Crystal record: Hf2CuGe2 (C2/m)

The starting structure is a calculated one from the Alexandria database (agm002267412).

We optimised the atoms and lattice with plane-wave r2SCAN in our DFT code, keeping the symmetry. For comparison we relaxed it with PBEsol (our DFT code) and the machine-learned potential SevenNet-0.

Computing times, on virtual CPUs of a shared AMD EPYC server
Method | k-points | One run
r2SCAN (our DFT code) | 10×10×4 | 92 s on 2 CPUs
r2SCAN (GPAW) | 10×10×4 | not given
PBEsol (our DFT code) | 10×10×4 | 1.8 min on 1 CPU
HSE06 (our DFT code) | 10×10×4 | 53 s on 16 CPUs
SevenNet-0 | n/a | under 1 s on 1 CPU
One run is the wall time to compute the 10-atom cell from scratch, at fixed geometry with those k-points, plus any analysis of its bands, orbitals and charges, which differs between methods.

The density of states is a broadened average over interpolated bands, and can be 20% or more from the value at the Fermi level itself.

data_Hf2CuGe2
_symmetry_space_group_name_H-M 'C2/m'
_symmetry_Int_Tables_number 12
_cell_length_a 10.09
_cell_length_b 3.845
_cell_length_c 9.662
_cell_angle_alpha 90
_cell_angle_beta 116.98
_cell_angle_gamma 90
loop_
_atom_site_label
_atom_site_fract_x
_atom_site_fract_y
_atom_site_fract_z
Cu1 0.295 0 0.1638
Ge1 0.6464 0 0.0634
Ge2 0.5331 0 0.3885
Hf1 0.0113 0 0.1765
Hf2 0.1931 0 0.6082

Property | r2SCAN | PBEsol | SevenNet-0
Formation energy (eV/atom) | −0.585 | −0.616 | −0.559
Volume per atom (Å³) | 16.70 | 16.41 | 17.02
Bulk modulus (GPa) | n/a | 151 | 130
Density of states at E_F (states/eV per atom) | 0.37 | 0.41 | n/a
Shear modulus (GPa) | n/a | 78 | 30
Debye temperature from elasticity (K) | n/a | 341 | 214
Highest phonon at Γ (cm⁻¹) | n/a | 275 | 234

It has no band gap in r2SCAN, and the states at the Fermi level are mainly Hf d. It has none in HSE06 either.

At 0 K, PBEsol finds no imaginary vibration at the zone centre.